Monoclinic Ti4NbMoSi2 from first principles

This crystal was derived from V5MoSi2 (P-4m2) by replacing V by Nb, then replacing 80% of the Nb by Ti in an ordered pattern.

Method
We optimised the atoms and lattice with plane-wave r2SCAN in VASP, keeping the symmetry. For comparison we relaxed it with PBEsol (VASP) and the machine-learned potential PET-MAD-S 1.6.

Computing times, on virtual CPUs of a shared Intel Xeon server
Method | k-points | One run
r2SCAN (VASP) | 8×8×8 | not given
r2SCAN (GPAW) | 8×8×8 | 7.1 min on 8 CPUs
PBEsol (VASP) | 8×8×8 | not given
PET-MAD-S 1.6 | n/a | under 1 s on 1 CPU
One run is the wall time to compute the 8-atom cell from scratch, at fixed geometry with those k-points, plus any analysis of its bands, orbitals and charges, which differs between methods.

The density of states is a broadened average over interpolated bands, and can be 20% or more from the value at the Fermi level itself.

Structure
The crystal is monoclinic (Pm). Its primitive cell in fractional coordinates:
a, b, c = 4.982, 4.964, 4.989 Å; α, β, γ = 90.24°, 90°, 90°
Si 0 0.4972 0.7491
Si 0.5 0.002 0.2529
Ti 0 0.0056 0
Ti 0.2484 0.4981 0.2557
Ti 0.5 0.7512 0.7401
Ti 0.7516 0.4981 0.2557
Nb 0.5 0.251 0.7509
Mo 0 0.9967 0.4956

Properties
Formation energy (eV/atom): r2SCAN gives −0.465, PBEsol gives −0.502, PET-MAD-S 1.6 gives −0.506
Volume per atom (Å³): r2SCAN gives 15.42, PBEsol gives 15.03, PET-MAD-S 1.6 gives 15.29
Bulk modulus (GPa): PET-MAD-S 1.6 gives 143
Density of states within 0.4 eV of E_F (states/eV per atom): r2SCAN gives 1.16, PBEsol gives 1.22

It has no band gap in r2SCAN, and the states at the Fermi level are mainly Ti d.

Stability
At 0 K, PET-MAD-S 1.6 finds no imaginary vibration in a supercell of 64 atoms. Its r2SCAN energy of mixing from Nb5MoSi2 and Ti5MoSi2 in the P-4m2 structure is −5 meV/atom.